Relaxed structures: SnHgS2

In SnHgS2, every Hg atom was replaced by Zn, Cd or Pb. Each began in the structure of SnHgS2, and the atoms and the lattice relaxed within its symmetry.

SnHgS2 (R-3m), relaxed in PBEsol (our DFT code):
{"group": "R-3m", "cell": {"a": 3.63, "c": 25.991}, "sites": [["Hg", "3a", 0, 0, 0], ["S", "6c", 0, 0, 0.2241], ["Sn", "3b", 0, 0, 0.5]]}

SnHgS2 (R-3m), relaxed in LDA (VASP) (doubtful: it relaxed to a cell whose proportions differ from the given one's by over 8%):
{"group": "R-3m", "cell": {"a": 3.611, "c": 24.578}, "sites": [["Hg", "3a", 0, 0, 0], ["S", "6c", 0, 0, 0.2275], ["Sn", "3b", 0, 0, 0.5]]}

SnHgS2 (R-3m), relaxed in N12 (VASP):
{"group": "R-3m", "cell": {"a": 3.624, "c": 28.645}, "sites": [["Hg", "3a", 0, 0, 0], ["S", "6c", 0, 0, 0.2174], ["Sn", "3b", 0, 0, 0.5]]}

SnHgS2 (R-3m), relaxed in SCAN0 (VASP):
{"group": "R-3m", "cell": {"a": 3.623, "c": 27.837}, "sites": [["Hg", "3a", 0, 0, 0], ["S", "6c", 0, 0, 0.2188], ["Sn", "3b", 0, 0, 0.5]]}

SnHgS2 (R-3m), relaxed in HSE06 (our DFT code) (doubtful: it relaxed to a cell whose proportions differ from the given one's by over 8%):
{"group": "R-3m", "cell": {"a": 3.656, "c": 29.625}, "sites": [["Hg", "3a", 0, 0, 0], ["S", "6c", 0, 0, 0.2158], ["Sn", "3b", 0, 0, 0.5]]}

SnZnS2 (R-3m), unstable to distortion according to a learned potential, relaxed in r2SCAN (our DFT code):
{"group": "R-3m", "cell": {"a": 3.834, "c": 19.056}, "sites": [["S", "6c", 0, 0, 0.2625], ["Sn", "3b", 0, 0, 0.5], ["Zn", "3a", 0, 0, 0]]}

SnZnS2 (R-3m), unstable to distortion according to a learned potential, relaxed in LDA (VASP):
{"group": "R-3m", "cell": {"a": 3.764, "c": 18.668}, "sites": [["S", "6c", 0, 0, 0.2628], ["Sn", "3b", 0, 0, 0.5], ["Zn", "3a", 0, 0, 0]]}

SnZnS2 (R-3m), unstable to distortion according to a learned potential, relaxed in N12 (VASP):
{"group": "R-3m", "cell": {"a": 3.795, "c": 18.897}, "sites": [["S", "6c", 0, 0, 0.2628], ["Sn", "3b", 0, 0, 0.5], ["Zn", "3a", 0, 0, 0]]}

SnZnS2 (R-3m), unstable to distortion according to a learned potential, relaxed in HSE06 (our DFT code):
{"group": "R-3m", "cell": {"a": 3.847, "c": 19.044}, "sites": [["S", "6c", 0, 0, 0.2621], ["Sn", "3b", 0, 0, 0.5], ["Zn", "3a", 0, 0, 0]]}

SnCdS2 (R-3m), unstable to distortion according to a learned potential, relaxed in r2SCAN (our DFT code):
{"group": "R-3m", "cell": {"a": 4.006, "c": 19.419}, "sites": [["Cd", "3a", 0, 0, 0], ["S", "6c", 0, 0, 0.2559], ["Sn", "3b", 0, 0, 0.5]]}

SnCdS2 (R-3m), unstable to distortion according to a learned potential, relaxed in LDA (VASP):
{"group": "R-3m", "cell": {"a": 3.943, "c": 18.936}, "sites": [["Cd", "3a", 0, 0, 0], ["S", "6c", 0, 0, 0.2561], ["Sn", "3b", 0, 0, 0.5]]}

SnCdS2 (R-3m), unstable to distortion according to a learned potential, relaxed in N12 (VASP):
{"group": "R-3m", "cell": {"a": 3.976, "c": 19.229}, "sites": [["Cd", "3a", 0, 0, 0], ["S", "6c", 0, 0, 0.2559], ["Sn", "3b", 0, 0, 0.5]]}

SnCdS2 (R-3m), unstable to distortion according to a learned potential, relaxed in HSE06 (our DFT code):
{"group": "R-3m", "cell": {"a": 4.007, "c": 19.4}, "sites": [["Cd", "3a", 0, 0, 0], ["S", "6c", 0, 0, 0.256], ["Sn", "3b", 0, 0, 0.5]]}

SnPbS2 (R-3m), relaxed in LDA (VASP):
{"group": "R-3m", "cell": {"a": 4.083, "c": 20.02}, "sites": [["Pb", "3a", 0, 0, 0], ["S", "6c", 0, 0, 0.247], ["Sn", "3b", 0, 0, 0.5]]}

SnPbS2 (R-3m), relaxed in N12 (VASP):
{"group": "R-3m", "cell": {"a": 4.139, "c": 20.284}, "sites": [["Pb", "3a", 0, 0, 0], ["S", "6c", 0, 0, 0.2472], ["Sn", "3b", 0, 0, 0.5]]}

SnPbS2 (R-3m), relaxed in SCAN0 (VASP):
{"group": "R-3m", "cell": {"a": 4.155, "c": 20.393}, "sites": [["Pb", "3a", 0, 0, 0], ["S", "6c", 0, 0, 0.2476], ["Sn", "3b", 0, 0, 0.5]]}

SnCdS2 (R-3m), held on the lattice of SnHgS2, relaxed in r2SCAN (our DFT code):
{"group": "R-3m", "cell": {"a": 3.659, "c": 27.397}, "sites": [["Cd", "3a", 0, 0, 0], ["S", "6c", 0, 0, 0.2212], ["Sn", "3b", 0, 0, 0.5]]}

SnCdS2 (R-3m), held on the lattice of SnHgS2, relaxed in PBEsol (our DFT code):
{"group": "R-3m", "cell": {"a": 3.63, "c": 25.979}, "sites": [["Cd", "3a", 0, 0, 0], ["S", "6c", 0, 0, 0.2251], ["Sn", "3b", 0, 0, 0.5]]}

SnCdS2 (R-3m), held on the lattice of SnHgS2, relaxed in LDA (VASP) (doubtful: it relaxed to a cell whose proportions differ from the given one's by over 8%):
{"group": "R-3m", "cell": {"a": 3.609, "c": 24.629}, "sites": [["Cd", "3a", 0, 0, 0], ["S", "6c", 0, 0, 0.2287], ["Sn", "3b", 0, 0, 0.5]]}

SnCdS2 (R-3m), held on the lattice of SnHgS2, relaxed in N12 (VASP):
{"group": "R-3m", "cell": {"a": 3.623, "c": 28.6}, "sites": [["Cd", "3a", 0, 0, 0], ["S", "6c", 0, 0, 0.218], ["Sn", "3b", 0, 0, 0.5]]}

SnCdS2 (R-3m), held on the lattice of SnHgS2, relaxed in HSE06 (our DFT code) (doubtful: it relaxed to a cell whose proportions differ from the given one's by over 8%):
{"group": "R-3m", "cell": {"a": 3.656, "c": 29.626}, "sites": [["Cd", "3a", 0, 0, 0], ["S", "6c", 0, 0, 0.2162], ["Sn", "3b", 0, 0, 0.5]]}
